Crystal record: HfTaPd2Si4 (Pm)

HfTaPd2Si4 was modelled from HfTiPd2Si4 (Pm; itself made from TiSi by substitution) by replacing Ti by Ta.

The geometry is from PBE (Quantum ESPRESSO, 60 Ry cutoff) under symmetry constraints.

Computing times, on virtual CPUs of a shared server
Method | k-points | One run
PBE (Quantum ESPRESSO) | 8×10×5 | 5 min on 8 CPUs
LAK (VASP) | 8×10×5 | not given
One run is the wall time to compute the 8-atom cell from scratch, at fixed geometry with those k-points, plus any analysis of its bands, orbitals and charges, which differs between methods.

The density of states is a broadened average over interpolated bands, and can be 20% or more from the value at the Fermi level itself.

Property | PBE
Formation energy (eV/atom) | −0.368
Volume per atom (Å³) | 16.09
Density of states at E_F (states/eV per atom) | 0.32

It has no band gap in PBE. The machine-learned potential PET-OMAD-S has no result, as it relaxes the crystal to another structure.

The crystal is monoclinic (Pm). Its primitive cell in fractional coordinates:
a, b, c = 4.904, 3.611, 7.27 Å; α, β, γ = 90°, 91.38°, 90°
Si 0.849 0.5 0.5611
Si 0.167 0 0.4421
Si 0.3366 0 0.9288
Si 0.645 0.5 0.0498
Ta 0.3536 0.5 0.6685
Pd 0.6619 0 0.3458
Pd 0.841 0 0.8358
Hf 0.1458 0.5 0.1682